TaPd2In (P4/mmm)

TaPd2In was derived from ZrPd2In (P4/mmm) by replacing Zr by Ta.

The geometry is from r2SCAN (our DFT code, 500 eV cutoff) under symmetry constraints. Single-point runs followed with v2-sregTM (VASP). Values from the hybrid HSE06 (our DFT code) and PBEsol (our DFT code) follow a separate relaxation.

Computing times, on virtual CPUs of a shared AMD EPYC server
Method | k-points | One run
r2SCAN (our DFT code) | 12×12×6 | 38 s on 1 CPU
r2SCAN (VASP) | 12×12×6 | not given
PBEsol (our DFT code) | 12×12×6 | 22 s on 1 CPU
v2-sregTM (VASP) | 12×12×6 | not given
r2SCAN+SOC (our DFT code) | 12×12×6 | 66 s on 1 CPU
HSE06 (our DFT code) | 10×10×5 | 34 s on 4 CPUs
HSE12s (our DFT code) | 10×10×5 | 33 s on 4 CPUs
PBEsol+DMFT (w2dynamics) | 16×16×8 | not given
One run is the wall time to compute the 4-atom cell from scratch, at fixed geometry with those k-points, plus any analysis of its bands, orbitals and charges, which differs between methods. DMFT's k-points and times are for primitive cells, which can have fewer atoms, and one run covers its bands and all the iterations of its loop.

A machine-learned potential finds that this structure, once disturbed, distorts and gains at least 15 meV per atom. The Fermi velocity is from interpolated bands, which at times puts it 10 to 20% too low. HSE06 tends to make a metal's bands too wide and its moments too large, so a GGA is often nearer to measurement. v2-sregTM is a simplified and regularised form of Tao and Mo's meta-GGA. The density of states is a broadened average over interpolated bands, and can be 20% or more from the value at the Fermi level itself.

Property | Method and value
Formation energy (eV/atom) | r2SCAN gives −0.311, HSE06 gives −0.433, PBEsol gives −0.306
Volume per atom (Å³) | r2SCAN gives 17.31, HSE06 gives 17.33, PBEsol gives 16.96
Density of states at E_F (states/eV per atom) | r2SCAN gives 0.69, HSE06 gives 0.41, PBEsol gives 0.76, v2-sregTM gives 0.76
Highest phonon at Γ (cm⁻¹) | HSE06 gives 182, PBEsol gives 170
Mean Fermi velocity (10⁵ m/s) | r2SCAN gives 3.7, HSE06 gives 5.2, PBEsol gives 3.4, v2-sregTM gives 3.4

It has no band gap in r2SCAN, and the states at the Fermi level are mainly Ta d and Pd d. It has none in HSE06 or HSE12s either. The machine-learned potential MACE-MPA-0 has no result, as it relaxes the crystal to another structure. Dynamical mean-field theory (PBEsol+DMFT in w2dynamics; U = 5.1 eV and J = 0.7 eV on Pd d) describes the paramagnet at 600 K. Such results depend on U and J. The paramagnet is a Fermi liquid. It has a mass enhancement of 1.0 and no large unscreened d moment.

At 0 K, r2SCAN finds it unstable against strain, though HSE06 finds no imaginary vibration at the zone centre.

The crystal is tetragonal (P4/mmm). Its primitive cell in extended XYZ format, in Å:
4
Lattice="3.3138 0 0 0 3.3138 0 0 0 6.304" pbc="T T T"
Ta 0 0 3.152
Pd 1.657 1.657 1.739
Pd 1.657 1.657 4.565
In 0 0 0